Relaxed structures: Cd2SeTe

In Cd2SeTe, a fraction x of the Se atoms was replaced by S. Every composition used one cell of 16 atoms with 4 of these sites, and the atoms and the lattice relaxed.

Cd4SeSTe2 (Pm), relaxed in PBEsol (VASP):
{"group": "Pm", "cell": {"a": 7.207, "b": 4.399, "c": 7.627, "beta": 90.02}, "sites": [["Cd", "1a", 0.013, 0, 0.3327], ["Cd", "1a", 0.4809, 0, 0.9909], ["Cd", "1b", 0.0302, 0.5, 0.8341], ["Cd", "1b", 0.4795, 0.5, 0.509], ["S", "1b", 0.3806, 0.5, 0.8347], ["Se", "1a", 0.3782, 0, 0.3316], ["Te", "1a", 0.8716, 0, 0.9962], ["Te", "1b", 0.8695, 0.5, 0.5042]]}
